Relaxed structures: Fe3Si

The amount of Mn in Fe3Si was varied, by putting it in place of one Fe atom (next to 4 Fe and 4 Si) in cells of 32, 16 and 8 atoms. In each cell the atoms and the lattice relaxed.

Fe3Si (Fm-3m), spin-polarized, relaxed in WC (GPAW):
{"group": "Fm-3m", "cell": {"a": 5.558}, "sites": [["Fe", "4a", 0, 0, 0], ["Fe", "8c", 0.25, 0.25, 0.25], ["Si", "4b", 0, 0, 0.5]]}

Fe3Si (Fm-3m), spin-polarized, relaxed in AM05 (SIESTA):
{"group": "Fm-3m", "cell": {"a": 5.533}, "sites": [["Fe", "4a", 0, 0, 0], ["Fe", "8c", 0.25, 0.25, 0.25], ["Si", "4b", 0, 0, 0.5]]}

Mn substituting for Fe (next to 4 Fe and 4 Si) in Fe3Si (Fm-3m), 4.17% Mn, spin-polarized, relaxed in PBEsol (our DFT code) (doubtful):
{"group": "F-43m", "cell": {"a": 11.046}, "sites": [["Fe", "4b", 0, 0, 0.5], ["Fe", "4c", 0.25, 0.25, 0.25], ["Fe", "4d", 0.25, 0.25, 0.75], ["Fe", "16e", 0.1246, 0.1246, 0.6246], ["Fe", "16e", 0.126, 0.126, 0.126], ["Fe", "24f", 0, 0, 0.2477], ["Fe", "24g", 0.0005, 0.25, 0.25], ["Mn", "4a", 0, 0, 0], ["Si", "16e", 0.1242, 0.1242, 0.3758], ["Si", "16e", 0.1267, 0.1267, 0.8733]]}

Mn substituting for Fe (next to 4 Fe and 4 Si) in Fe3Si (Fm-3m), 4.17% Mn, spin-polarized, relaxed in r2SCAN (VASP) (doubtful):
{"group": "F-43m", "cell": {"a": 11.265}, "sites": [["Fe", "4b", 0, 0, 0.5], ["Fe", "4c", 0.25, 0.25, 0.25], ["Fe", "4d", 0.25, 0.25, 0.75], ["Fe", "16e", 0.1249, 0.1249, 0.6249], ["Fe", "16e", 0.1269, 0.1269, 0.1269], ["Fe", "24f", 0, 0, 0.2486], ["Fe", "24g", 0.0002, 0.25, 0.25], ["Mn", "4a", 0, 0, 0], ["Si", "16e", 0.124, 0.124, 0.376], ["Si", "16e", 0.1273, 0.1273, 0.8727]]}

Mn substituting for Fe (next to 4 Fe and 4 Si) in Fe3Si (Fm-3m), 4.17% Mn, spin-polarized, relaxed in HSE06 (our DFT code) (doubtful):
{"group": "F-43m", "cell": {"a": 11.5}, "sites": [["Fe", "4b", 0, 0, 0.5], ["Fe", "4c", 0.25, 0.25, 0.25], ["Fe", "4d", 0.25, 0.25, 0.75], ["Fe", "16e", 0.1251, 0.1251, 0.6251], ["Fe", "16e", 0.1277, 0.1277, 0.1277], ["Fe", "24f", 0, 0, 0.2472], ["Fe", "24g", 0.0024, 0.25, 0.25], ["Mn", "4a", 0, 0, 0], ["Si", "16e", 0.1169, 0.1169, 0.3831], ["Si", "16e", 0.1334, 0.1334, 0.8666]]}

Mn substituting for Fe (next to 4 Fe and 4 Si) in Fe3Si (Fm-3m), 8.33% Mn, spin-polarized, relaxed in PBEsol (our DFT code) (doubtful):
{"group": "P-43m", "cell": {"a": 5.522}, "sites": [["Fe", "1b", 0.5, 0.5, 0.5], ["Fe", "3c", 0, 0.5, 0.5], ["Fe", "3d", 0, 0, 0.5], ["Fe", "4e", 0.2507, 0.2507, 0.2507], ["Mn", "1a", 0, 0, 0], ["Si", "4e", 0.2514, 0.2514, 0.7486]]}

Mn substituting for Fe (next to 4 Fe and 4 Si) in Fe3Si (Fm-3m), 8.33% Mn, spin-polarized, relaxed in r2SCAN (VASP) (doubtful):
{"group": "P-43m", "cell": {"a": 5.646}, "sites": [["Fe", "1b", 0.5, 0.5, 0.5], ["Fe", "3c", 0, 0.5, 0.5], ["Fe", "3d", 0, 0, 0.5], ["Fe", "4e", 0.2537, 0.2537, 0.2537], ["Mn", "1a", 0, 0, 0], ["Si", "4e", 0.2531, 0.2531, 0.7469]]}

Mn substituting for Fe (next to 4 Fe and 4 Si) in Fe3Si (Fm-3m), 8.33% Mn, spin-polarized, relaxed in HSE06 (our DFT code) (doubtful):
{"group": "P-43m", "cell": {"a": 5.791}, "sites": [["Fe", "1b", 0.5, 0.5, 0.5], ["Fe", "3c", 0, 0.5, 0.5], ["Fe", "3d", 0, 0, 0.5], ["Fe", "4e", 0.2549, 0.2549, 0.2549], ["Mn", "1a", 0, 0, 0], ["Si", "4e", 0.2515, 0.2515, 0.7485]]}

Mn substituting for Fe (next to 4 Fe and 4 Si) in Fe3Si (Fm-3m), 16.7% Mn, spin-polarized, relaxed in PBEsol (our DFT code):
8
Lattice="2.762 -2.762 0 2.762 2.762 0 0 0 5.5217" pbc="T T T"
Fe 1.381 -1.381 1.38
Mn 1.381 1.381 1.38
Si 0 0 2.776
Fe 2.762 0 2.764
Fe 1.381 -1.381 4.141
Fe 1.381 1.381 4.141
Fe 0 0 5.519
Si 2.762 0 5.507

Mn substituting for Fe (next to 4 Fe and 4 Si) in Fe3Si (Fm-3m), 16.7% Mn, spin-polarized, relaxed in WC (GPAW):
8
Lattice="2.7753 -2.7753 0 2.7753 2.7753 0 0 0 5.5604" pbc="T T T"
Fe 1.388 -1.388 1.39
Mn 1.388 1.388 1.39
Si 0 0 2.793
Fe 2.775 0 2.785
Fe 1.388 -1.388 4.17
Fe 1.388 1.388 4.17
Si 2.775 0 5.548
Fe 0 0 5.555

Mn substituting for Fe (next to 4 Fe and 4 Si) in Fe3Si (Fm-3m), 16.7% Mn, spin-polarized, relaxed in r2SCAN (VASP) (doubtful):
8
Lattice="2.7373 -2.7373 0 2.7373 2.7373 0 0 0 6.1286" pbc="T T T"
Fe 1.369 -1.369 1.532
Mn 1.369 1.369 1.532
Si 0 0 3.12
Fe 2.737 0 3.147
Fe 1.369 -1.369 4.596
Fe 1.369 1.369 4.596
Fe 0 0 6.046
Si 2.737 0 6.072

Mn substituting for Fe (next to 4 Fe and 4 Si) in Fe3Si (Fm-3m), 16.7% Mn, spin-polarized, relaxed in HSE06 (our DFT code) (doubtful):
8
Lattice="2.9722 -2.9722 0 2.9722 2.9722 0 0 0 5.5665" pbc="T T T"
Fe 1.486 -1.486 1.392
Mn 1.486 1.486 1.392
Si 0 0 2.815
Fe 2.972 0 2.845
Fe 1.486 -1.486 4.175
Fe 1.486 1.486 4.175
Fe 0 0 5.505
Si 2.972 0 5.535

Mn substituting for Fe (next to 4 Fe and 4 Si) in Fe3Si (Fm-3m), 16.7% Mn, spin-polarized, relaxed in AM05 (SIESTA):
8
Lattice="2.7616 -2.7616 0 2.7616 2.7616 0 0 0 5.5225" pbc="T T T"
Fe 1.381 -1.381 1.381
Mn 1.381 1.381 1.381
Si 0 0 2.775
Fe 2.762 0 2.764
Fe 1.381 -1.381 4.142
Fe 1.381 1.381 4.142
Fe 0 0 5.52
Si 2.762 0 5.509
